Relaxed structures: TiNb3Co8

In TiNb3Co8, every Co atom was replaced by Ru or Ir. Each began in the structure of TiNb3Co8, and the atoms and the lattice relaxed within its symmetry.

TiNb3Ru8 (P-4m2), held on the lattice of TiNb3Co8, relaxed in PBE (VASP):
{"group": "P-4m2", "cell": {"a": 4.737, "c": 6.699}, "sites": [["Nb", "1c", 0.5, 0.5, 0.5], ["Nb", "2g", 0, 0.5, 0.2486], ["Ru", "4j", 0, 0.2491, 0.6265], ["Ru", "4k", 0.2485, 0.5, 0.876], ["Ti", "1a", 0, 0, 0]]}
